Relaxed structures: UVC2

One point defect at a time was put into UVC2: V vacancy; U vacancy; V-on-U antisite. The perfect cell has 32 atoms. In each cell the atoms and the lattice relaxed.

UVC2 (Pnma), relaxed in r2SCAN:
{"group": "Pnma", "cell": {"a": 5.55, "b": 3.192, "c": 10.739}, "sites": [["C", "4c", 0.1666, 0.25, 0.2544], ["C", "4c", 0.2337, 0.25, 0.9907], ["U", "4c", 0.0787, 0.25, 0.6417], ["V", "4c", 0.0794, 0.75, 0.8999]]}

A neutral U vacancy in UVC2 (Pnma), 32-atom cell, relaxed in r2SCAN:
31
Lattice="0 -6.3612 0 5.555 -3.1806 0.0002 0.0005 3.1806 10.6248" pbc="T T T"
C 1.318 -2.385 0.117
C 1.268 -5.566 0.173
V 0.454 -3.954 1.131
V 0.454 -0.817 1.131
U 3.167 -5.566 1.537
U 3.284 -2.385 1.544
C 4.608 -7.041 2.638
C 4.608 -4.091 2.638
C 1.872 -3.856 2.586
C 1.872 -0.915 2.586
U 0.434 -2.385 3.797
V 3.206 -3.94 4.231
V 3.206 -0.831 4.231
C 4.036 -5.566 5.163
C 3.978 -2.385 5.226
C 1.533 -3.92 5.465
C 1.533 -0.851 5.465
V 2.32 -5.566 6.328
V 2.322 -2.385 6.434
U 5.129 -7.189 6.757
U 5.129 -3.944 6.757
C 0.909 -2.385 7.92
C 0.934 0.795 7.92
C 3.722 -5.566 7.982
C 3.709 -2.385 8.039
U 2.344 -3.983 9.122
U 2.344 -0.788 9.122
V 5.118 -5.566 9.559
V 5.113 -2.385 9.57
C 4.263 -3.975 10.508
C 4.263 -0.796 10.508

A neutral U vacancy in UVC2 (Pnma), 32-atom cell, relaxed in PBEsol:
31
Lattice="0 -6.2572 0 5.5262 -3.1286 0.0008 0.0015 3.1286 10.5603" pbc="T T T"
C 1.316 -2.346 0.116
C 1.264 -5.475 0.157
V 0.443 -3.892 1.128
V 0.443 -0.8 1.128
U 3.155 -5.475 1.518
U 3.258 -2.346 1.528
C 4.582 -6.945 2.636
C 4.582 -4.005 2.636
C 1.843 -3.809 2.585
C 1.843 -0.884 2.585
U 0.432 -2.346 3.786
V 3.181 -3.885 4.199
V 3.181 -0.808 4.199
C 4.019 -5.475 5.147
C 3.974 -2.346 5.188
C 1.514 -3.865 5.413
C 1.514 -0.828 5.413
V 2.315 -5.475 6.306
V 2.32 -2.346 6.396
U 5.104 -7.072 6.709
U 5.104 -3.878 6.709
C 3.714 -5.475 7.931
C 0.913 -2.346 7.867
C 0.944 0.782 7.88
C 3.706 -2.346 7.979
U 2.334 -3.914 9.073
U 2.334 -0.779 9.073
V 5.097 -5.475 9.491
V 5.098 -2.346 9.502
C 4.242 -3.91 10.457
C 4.242 -0.783 10.457
